Relaxed structures: Hf3TiSe8

In a sheet of Hf3TiSe8, every Se atom was replaced by S or Te. Each began in the structure of Hf3TiSe8, and the atoms and the in-plane lattice relaxed within its symmetry.

A sheet of Hf3TiS8, relaxed in PBEsol:
12
Lattice="0 3.5476 0 -12.2603 0 0 0 0 16.0371" pbc="T T F"
S -8.191 1.774 6.541
S -11.341 0 6.614
S -5.073 0 6.57
S -1.959 1.774 6.603
Hf -9.252 0 7.988
Hf -3.008 0 8.049
Hf -6.13 1.774 8.019
Ti 0 1.774 8.019
S -0.919 0 9.423
S -10.301 1.774 9.434
S -7.187 0 9.467
S -4.07 1.774 9.496

A sheet of Hf3TiTe8, relaxed in PBEsol:
12
Lattice="0 3.8281 0 -13.2885 0 0 0 0 16.4888" pbc="T T F"
Te -5.513 0 6.45
Te -12.254 0 6.522
Te -8.884 1.914 6.451
Te -2.125 1.914 6.472
Hf -10.008 0 8.249
Hf -3.281 0 8.24
Hf -6.644 1.914 8.244
Ti 0 1.914 8.244
Te -7.775 0 10.039
Te -1.035 0 9.967
Te -11.163 1.914 10.016
Te -4.405 1.914 10.038

A sheet of Hf3TiS8, held on the lattice of Hf3TiSe8, relaxed in PBEsol:
12
Lattice="0 3.6595 0 -12.6369 0 0 0 0 16.2057" pbc="T T F"
S -11.685 0 6.745
S -5.232 0 6.706
S -8.444 1.83 6.677
S -2.019 1.83 6.738
Hf -9.536 0 8.071
Hf -3.101 0 8.135
Hf -6.318 1.83 8.103
Ti 0 1.83 8.103
S -7.405 0 9.5
S -0.952 0 9.46
S -10.617 1.83 9.468
S -4.192 1.83 9.529
